Magnetic moments of Er2Ni17B3 (R-3m)

The starting structure is that of Tb2Fe17C3 (R-3m), with Tb replaced by Er, Fe replaced by Ni, and C replaced by B.

VASP relaxed the atoms and the lattice in PBE, with PBE PAW potentials (B, Ni_pv, Er_3), a 520 eV cutoff, Gaussian smearing of 0.1 eV and 4×4×4 k-points along the computed cell's own vectors. The spins are collinear and spin–orbit coupling is left out, so no moment has an orbital part. An atom's moment is the part within a sphere round it, so the atoms' moments needn't add up to the cell's.

Computing times, on virtual CPUs of a shared server
Method | k-points | Work | Runs | Total CPU time
PBE (VASP) | 4×4×4 | 1 cell of 22 atoms, relaxed | 2 | 2.4 h
A total includes any relaxation, mostly from another method's geometry, and further runs for band edges, spin states, other properties or references, whose cells and meshes can differ.

The 4f electrons of Er are frozen in the core, as in Er³⁺, so no computed moment includes theirs. By Hund's rules the free ion has 9 μB, from spin and orbit together, and a crystal's field can lower that. The PBE formation energy is against the pure elements, each relaxed by the same method, and has no fitted corrections. In a test on known compounds, such values lay typically 0.05 eV per atom from measured enthalpies, and over 0.18 in one case of ten. It doesn't show whether the crystal is stable against other compounds.

The crystal is trigonal (R-3m). Its 22-atom cell in fractional coordinates:
a, b, c = 6.405, 6.405, 6.405 Å; α, β, γ = 83.89°, 83.89°, 83.89°
B 0.5 0 0.5
B 0.5 0.5 0
B 0 0.5 0.5
Ni 0 0.5 0
Ni 0 0 0.5
Ni 0.5 0 0
Ni 0.2811 0 0.7189
Ni 0.7189 0.2811 0
Ni 0 0.7189 0.2811
Ni 0.2811 0.7189 0
Ni 0 0.2811 0.7189
Ni 0.7189 0 0.2811
Ni 0.3431 0.8507 0.3431
Ni 0.3431 0.3431 0.8507
Ni 0.8507 0.3431 0.3431
Ni 0.6569 0.1493 0.6569
Ni 0.6569 0.6569 0.1493
Ni 0.1493 0.6569 0.6569
Ni 0.9009 0.9009 0.9009
Ni 0.0991 0.0991 0.0991
Er 0.6643 0.6643 0.6643
Er 0.3357 0.3357 0.3357

Spin moments in μB, without the 4f electrons of Er, in the same order of atoms:
PBE: 0.00 0.00 0.00 0.06 0.06 0.06 0.01 0.01 0.01 0.01 0.01 0.01 0.02 0.02 0.02 0.02 0.02 0.02 0.06 0.06 0.00 0.00

Property | Method and value
Net spin moment of the 22-atom cell, without the 4f electrons of Er | PBE gives 0.40 μB
Formation energy | PBE gives −0.184 eV/atom
Volume | PBE gives 11.75 Å³ per atom

In PBE the state given has no atom with a moment of 0.1 μB or more, and no gap or one of under 0.1 eV. Its spins started with sizes of 1.5 μB on Ni. The crystal was relaxed from a start with parallel spins. No antiparallel start was tried, and one might keep its moments. The relaxation kept the symmetry of the atoms and their starting spins. Any distortions of under 0.02 Å were then averaged out.